Magnetic moments of EuGeSi3O9 (P-6c2)

The starting structure is that of BaSi4O9 (P-6c2), with Ba replaced by Eu, and the Si on one of its sites replaced by Ge.

Method
VASP relaxed the atoms and the lattice in PBE+U, with PBE PAW potentials (O, Si, Ge_d, Eu), a 520 eV cutoff, Gaussian smearing of 0.05 eV, U = 6 eV on Eu f and 4×4×3 k-points along the computed cell's own vectors. The spins are collinear and spin–orbit coupling is left out, so no moment has an orbital part. An atom's moment is the part within a sphere round it, so the atoms' moments needn't add up to the cell's. In a test, a search of spin orders like the one below ended with antiparallel spins for three in four known antiferromagnets, and with parallel ones for seven in eight ferromagnets.

Computing times, on virtual CPUs of a shared Intel Xeon server
Method | k-points | Work | Runs | Total CPU time
PBE+U (VASP) | 4×4×3 | 1 cell of 28 atoms, relaxed | 3 | 1.9 h
A total includes any relaxation, mostly from another method's geometry, and further runs for band edges, spin states, other properties or references, whose cells and meshes can differ.

The PBE+U formation energy is against the pure elements, each relaxed by the same method. It includes the fitted corrections of Wang et al. (2021) that the Materials Project uses: −0.687 eV for each O. In a test on known compounds, such values lay typically 0.05 eV per atom from measured enthalpies, and over 0.18 in one case of ten. It doesn't show whether the crystal is stable against other compounds.

Results
Net spin moment of the 28-atom cell: PBE+U gives 14.00 μB
Formation energy: PBE+U gives −3.049 eV/atom
Volume: PBE+U gives 12.88 Å³ per atom

In PBE+U the state given has parallel spins, and a gap at the computed k-points. Its spins started with sizes of 7 μB on Eu. The crystal was first relaxed from a start with parallel spins, and one other pattern of signs was then tried at that geometry. The first state is the one given. The other had antiparallel spins that cancel, and lay within 1 meV per atom of Eu of it, above or below. So small a difference leaves the true order open. The relaxation kept the symmetry of the atoms and their starting spins. Any distortions of under 0.02 Å were then averaged out.

Structure
The crystal is hexagonal (P-6c2). Its 28-atom cell in POSCAR format:
EuGeSi3O9
1.0
6.551 0 0
-3.2755 5.6733 0
0 0 9.701
O Si Ge Eu
18 6 2 2
Direct
0.2337 0.2504 0.6087
0.7496 0.7663 0.3913
0.7496 0.9833 0.6087
0.0167 0.7663 0.6087
0.7496 0.9833 0.8913
0.0167 0.7663 0.8913
0.2337 0.2504 0.8913
0.0167 0.2504 0.1087
0.2337 0.9833 0.1087
0.2337 0.9833 0.3913
0.6022 0.0717 0.25
0.4695 0.3978 0.25
0.9283 0.5305 0.25
0.9283 0.3978 0.75
0.4695 0.0717 0.75
0.6022 0.5305 0.75
0.7496 0.7663 0.1087
0.0167 0.2504 0.3913
0.7402 0.1123 0.75
0.8877 0.6279 0.75
0.3721 0.2598 0.75
0.3721 0.1123 0.25
0.8877 0.2598 0.25
0.7402 0.6279 0.25
0 0 0.5
0 0 0
0.3333 0.6667 0.5
0.3333 0.6667 0

Spin moments in μB, in the same order of atoms:
PBE+U: 0.00 0.00 0.00 0.00 0.00 0.00 0.00 0.00 0.00 0.00 0.00 0.00 0.00 0.00 0.00 0.00 0.00 0.00 0.00 0.00 0.00 0.00 0.00 0.00 0.00 0.00 6.74 6.74